Relaxed structures: MgSiO3

The amount of C in MgSiO3 was varied, by putting it in place of one O atom (4-fold site) in cells of 40 and 20 atoms. In each cell the atoms and the lattice relaxed.

C substituting for O (4-fold site) in MgSiO3 (C2/c), 4.17% C, spin-polarized, relaxed in HSE06:
40
Lattice="3.6693 -4.4414 4.8802 3.6922 4.4346 4.8569 -5.9109 -4.4659 4.9181" pbc="T T T"
Mg -0.386 -0.898 1.214
O 0.447 -0.804 3.093
Si 2.029 -0.779 3.466
Mg -0.816 -2.412 3.672
O 2.583 -2.066 4.211
O 2.293 0.493 4.518
O -2.334 -3.958 4.555
O -0.077 -2.385 5.528
C -4.861 -3.601 5.636
O -0.111 0.8 5.572
Si 1.471 0.785 5.933
Si -3.115 -3.644 6.013
Mg 3.175 -2.011 6.111
Mg -1.343 -0.863 6.115
Si 0.492 -3.676 6.264
O 2.061 -3.653 6.65
O -2.507 -2.377 6.744
O 2.095 2.039 6.683
O 1.758 -0.527 6.947
O -2.933 -4.97 7.029
O 4.477 0.475 7.649
O -0.316 -3.989 7.686
O 4.077 -2.086 7.922
O -0.678 -6.555 7.996
O -0.62 -0.792 8.053
Si 0.961 -0.802 8.404
Mg 2.829 -3.598 8.534
Mg -1.856 -2.371 8.584
Si -0.038 -5.287 8.716
Si 4.736 -0.838 8.656
O 6.316 -0.873 9.018
O 1.548 -5.3 9.083
O 1.549 -2.093 9.124
O -0.867 -4.947 10.118
O 3.93 -0.535 10.093
O -1.232 -2.387 10.451
Mg 2.272 -2.08 10.997
Si -0.603 -3.671 11.149
O 0.982 -3.642 11.508
Mg 1.618 -3.576 13.409

C substituting for O (4-fold site) in MgSiO3 (C2/c), 4.17% C, spin-polarized, relaxed in PBEsol:
40
Lattice="3.6979 -4.4308 4.9092 3.7092 4.4228 4.8935 -5.8464 -4.4429 4.8754" pbc="T T T"
Mg -0.369 -0.876 1.209
O 0.471 -0.795 3.095
Si 2.061 -0.782 3.466
Mg -0.779 -2.432 3.664
O 2.608 -2.069 4.231
O -2.255 -3.918 4.497
O 2.357 0.52 4.498
O -0.034 -2.366 5.532
C -4.794 -3.592 5.594
O -0.068 0.806 5.565
Si 1.521 0.796 5.93
Si -3.048 -3.62 5.969
Mg 3.25 -1.976 6.124
Mg -1.291 -0.842 6.112
Si 0.532 -3.653 6.293
O 2.11 -3.638 6.672
O -2.455 -2.354 6.732
O 2.132 2.05 6.706
O 1.824 -0.535 6.932
O -2.829 -4.971 6.971
O -0.282 -3.95 7.734
O 4.488 0.501 7.734
O -0.605 -6.544 8
O 4.124 -2.083 7.957
O -0.567 -0.782 8.055
Si 1.024 -0.798 8.403
Mg 2.881 -3.593 8.558
Mg -1.8 -2.408 8.583
Si 0.024 -5.276 8.745
Si 4.771 -0.838 8.723
O 1.619 -5.278 9.107
O 1.608 -2.088 9.145
O 6.359 -0.868 9.08
O -0.82 -4.956 10.165
O 3.957 -0.554 10.177
O -1.144 -2.364 10.452
Mg 2.361 -2.034 11.019
Si -0.52 -3.647 11.174
O 1.074 -3.63 11.524
Mg 1.719 -3.582 13.433

C substituting for O (4-fold site) in MgSiO3 (C2/c), 4.17% C, spin-polarized, relaxed in r2SCAN:
40
Lattice="3.6879 -4.4226 4.895 3.7003 4.4146 4.8785 -5.8488 -4.4358 4.8739" pbc="T T T"
Mg -0.37 -0.879 1.209
O 0.472 -0.795 3.09
Si 2.055 -0.779 3.46
Mg -0.785 -2.418 3.659
O 2.603 -2.061 4.219
O -2.269 -3.917 4.498
O 2.341 0.513 4.494
O -0.041 -2.367 5.524
C -4.794 -3.586 5.589
O -0.07 0.801 5.557
Si 1.513 0.79 5.92
Si -3.051 -3.618 5.965
Mg 3.233 -1.983 6.112
Mg -1.3 -0.844 6.101
Si 0.523 -3.649 6.278
O 2.094 -3.633 6.657
O -2.463 -2.355 6.718
O 2.123 2.04 6.687
O 1.81 -0.531 6.922
O -2.846 -4.957 6.968
O -0.286 -3.947 7.712
O 4.48 0.493 7.704
O 4.111 -2.076 7.942
O -0.617 -6.525 7.984
O -0.57 -0.783 8.038
Si 1.014 -0.796 8.386
Mg 2.868 -3.586 8.539
Mg -1.81 -2.389 8.567
Si 0.01 -5.261 8.724
Si 4.756 -0.834 8.698
O 1.598 -5.268 9.087
O 1.596 -2.081 9.122
O 6.337 -0.865 9.054
O -0.824 -4.94 10.138
O 3.948 -0.547 10.144
O -1.158 -2.365 10.433
Mg 2.343 -2.042 10.995
Si -0.537 -3.643 11.15
O 1.05 -3.623 11.502
Mg 1.701 -3.571 13.402

C substituting for O (4-fold site) in MgSiO3 (C2/c), 8.33% C, spin-polarized, relaxed in HSE06:
20
Lattice="-1.1269 -0.0291 4.8937 4.8524 -4.4341 0.0039 4.8922 4.4767 -0.04" pbc="T T T"
O 6.278 -0.465 0.29
O 5.919 2.107 0.636
C 1.062 0.871 0.715
Si 2.814 0.823 1.094
Mg 4.346 -2.016 1.242
Mg 4.545 3.592 1.179
Si 6.515 0.802 1.334
O 8.093 0.835 1.718
O 3.444 2.071 1.84
O 2.997 -0.515 2.106
O 5.703 0.463 2.749
O 5.264 -2.091 3.054
O 0.494 -0.771 3.132
Si 2.08 -0.773 3.498
Mg 3.888 -3.563 3.641
Mg 4.145 2.097 3.668
Si 5.959 -0.845 3.771
O 7.547 -0.881 4.141
O 2.619 -2.082 4.226
O 2.465 0.477 4.541

C substituting for O (4-fold site) in MgSiO3 (C2/c), 8.33% C, spin-polarized, relaxed in PBEsol:
20
Lattice="-1.0691 -0.0162 4.8819 4.8393 -4.4295 0.0465 4.8521 4.4429 0.0203" pbc="T T T"
O 6.197 -0.523 0.422
C 1.071 0.864 0.704
O 5.886 2.085 0.705
Si 2.82 0.826 1.091
Mg 4.53 3.585 1.234
Mg 4.393 -1.983 1.263
Si 6.48 0.789 1.435
O 8.068 0.809 1.803
O 3.427 2.069 1.88
O 3.034 -0.534 2.088
O 5.663 0.481 2.874
O 5.274 -2.102 3.11
O 0.521 -0.759 3.135
Si 2.116 -0.77 3.495
Mg 3.907 -3.576 3.671
Mg 4.137 2.019 3.719
Si 5.951 -0.861 3.869
O 2.652 -2.074 4.247
O 7.548 -0.886 4.231
O 2.548 0.515 4.509

C substituting for O (4-fold site) in MgSiO3 (C2/c), 8.33% C, spin-polarized, relaxed in r2SCAN:
20
Lattice="-1.0791 -0.018 4.8763 4.8354 -4.423 0.0373 4.8515 4.44 0.0085" pbc="T T T"
O 6.205 -0.509 0.396
C 1.072 0.859 0.705
O 5.883 2.081 0.691
Si 2.818 0.819 1.089
Mg 4.525 3.577 1.222
Mg 4.379 -1.992 1.258
Si 6.474 0.789 1.414
O 8.054 0.812 1.785
O 3.423 2.061 1.865
O 3.021 -0.53 2.086
O 5.663 0.477 2.845
O 5.265 -2.09 3.096
O 0.521 -0.762 3.128
Si 2.109 -0.771 3.488
Mg 3.9 -3.567 3.658
Mg 4.127 2.035 3.703
Si 5.94 -0.852 3.844
O 2.645 -2.069 4.235
O 7.53 -0.882 4.207
O 2.524 0.504 4.506
